Crystal record: Ca2CoGa4Ge2 (I4/mmm)

The starting structure is a calculated one, made by putting other elements into a structure from the Materials Project or the Crystallography Open Database and relaxing it with the learned potential PET-OMat.

Method
We optimised the atoms and lattice with plane-wave r2SCAN in VASP, keeping the symmetry. For comparison we relaxed it with the machine-learned potential MACE-MPA-0.

Computing times, on virtual CPUs of a shared Intel Xeon server
Method | k-points | One run
r2SCAN (VASP) | 8×8×8 | not given
MACE-MPA-0 | n/a | under 1 s on 1 CPU
PBEsol+DMFT (w2dynamics) | 8×8×8 | 8.3 min on 8 CPUs
One run is the wall time to compute the 9-atom cell from scratch, at fixed geometry with those k-points, plus any analysis of its bands, orbitals and charges, which differs between methods. DMFT's k-points and times are for primitive cells, which can have fewer atoms, and one run covers its bands and all the iterations of its loop.

The properties listed below are for a state with no moment on Co. The density of states is a broadened average over interpolated bands, and can be 20% or more from the value at the Fermi level itself.

Structure
The crystal is tetragonal (I4/mmm). Its primitive cell in extended XYZ format, in Å:
9
Lattice="0 -4.1497 0 -4.1497 0 0 2.0749 -2.0749 -9.902" pbc="T T T"
Ca -2.075 -2.075 -6.267
Ca 0 -4.15 -3.635
Co 0 0 0
Ga -2.075 -4.15 -8.603
Ga 0 -2.075 -1.299
Ga 0 -2.075 -8.603
Ga -2.075 -4.15 -1.299
Ge -2.075 -2.075 -3.084
Ge 0 -4.15 -6.818

Properties
Property | Method and value
Formation energy (eV/atom) | r2SCAN gives −0.448, MACE-MPA-0 gives −0.443
Volume per atom (Å³) | r2SCAN gives 18.95, MACE-MPA-0 gives 19.63
Bulk modulus (GPa) | MACE-MPA-0 gives 59
Density of states at E_F (states/eV per atom) | r2SCAN gives 0.26

It has no band gap in r2SCAN, and the states at the Fermi level are mainly Ga p, Co d and Ge p. With 10×10×10 k-points in place of 8×8×8, r2SCAN gives a density of states at E_F of 0.22 states/eV per atom. Dynamical mean-field theory (PBEsol+DMFT in w2dynamics; U = 7.3 eV and J = 0.88 eV on Co d) describes the paramagnet at 600 K. Such results depend on U and J. The paramagnet is a Fermi liquid. It has a mass enhancement of 1.1 and no large unscreened d moment.

Stability
At 0 K, MACE-MPA-0 finds no imaginary vibration in a supercell of 36 atoms.